TmDy2Mn2Si3 (Cmcm)

The starting structure is that of Tm3Fe2Ge3 (Cmcm), with the Tm on one of its sites replaced by Dy, Fe replaced by Mn, and Ge replaced by Si.

VASP relaxed the atoms and the lattice in PBE, with PBE PAW potentials (Si, Mn_pv, Dy_3, Tm_3), a 520 eV cutoff, Gaussian smearing of 0.1 eV and 7×7×2 k-points along the computed cell's own vectors. The spins are collinear and spin–orbit coupling is left out, so no moment has an orbital part. An atom's moment is the part within a sphere round it, so the atoms' moments needn't add up to the cell's. In a test, such moments on V to Ni lay typically 0.2 to 0.4 μB from measured ordered moments. In a test, a search of spin orders like the one below ended with antiparallel spins for three in four known antiferromagnets, and with parallel ones for seven in eight ferromagnets.

Computing times, on virtual CPUs of a shared server
Method | k-points | Work | Runs | Total CPU time
PBE (VASP) | 7×7×2 | 1 cell of 16 atoms, relaxed | 8 | 5.4 h
A total includes any relaxation, mostly from another method's geometry, and further runs for band edges, spin states, other properties or references, whose cells and meshes can differ.

The 4f electrons of Dy are frozen in the core, as in Dy³⁺, so no computed moment includes theirs. By Hund's rules the free ion has 10 μB, from spin and orbit together, and a crystal's field can lower that. The 4f electrons of Tm are frozen in the core, as in Tm³⁺, so no computed moment includes theirs. By Hund's rules the free ion has 7 μB, from spin and orbit together, and a crystal's field can lower that. The PBE formation energy is against the pure elements, each relaxed by the same method, and has no fitted corrections. In a test on known compounds, such values lay typically 0.05 eV per atom from measured enthalpies, and over 0.18 in one case of ten. It doesn't show whether the crystal is stable against other compounds.

Net spin moment of the 16-atom cell, without the 4f electrons of Dy and Tm: PBE gives 0.00 μB
Formation energy: PBE gives −0.633 eV/atom
Volume: PBE gives 18.96 Å³ per atom

In PBE the state given has antiparallel spins that cancel, and no gap or one of under 0.1 eV. Its spins started with sizes of 4 μB on Mn. The crystal was first relaxed from a start with parallel spins, and two other patterns of signs were then tried at that geometry. The lower lay 40 meV per atom of Mn below the first state, so it was relaxed in its turn and is the one given. The first had parallel spins, with a net moment of 8.36 μB for this cell. An order that wasn't tried may lie lower. The relaxation kept the symmetry of the atoms and their starting spins. Any distortions of under 0.02 Å were then averaged out.

The crystal is orthorhombic (Cmcm). Its 16-atom cell in POSCAR format:
TmDy2Mn2Si3
1.0
2.0691 -5.3516 0
2.0691 5.3516 0
0 0 13.7009
Si Mn Dy Tm
6 4 4 2
Direct
0.3283 0.6717 0.75
0.6717 0.3283 0.25
0.6126 0.3874 0.5389
0.3874 0.6126 0.4611
0.3874 0.6126 0.0389
0.6126 0.3874 0.9611
0.7834 0.2166 0.0823
0.2166 0.7834 0.9177
0.2166 0.7834 0.5823
0.7834 0.2166 0.4177
0.9252 0.0748 0.6153
0.0748 0.9252 0.3847
0.0748 0.9252 0.1153
0.9252 0.0748 0.8847
0.6401 0.3599 0.75
0.3599 0.6401 0.25

Spin moments in μB, without the 4f electrons of Dy and Tm, in the same order of atoms:
PBE: 0.00 0.00 0.00 0.00 0.00 0.00 2.70 −2.70 2.70 −2.70 −0.05 0.05 −0.05 0.05 0.00 0.00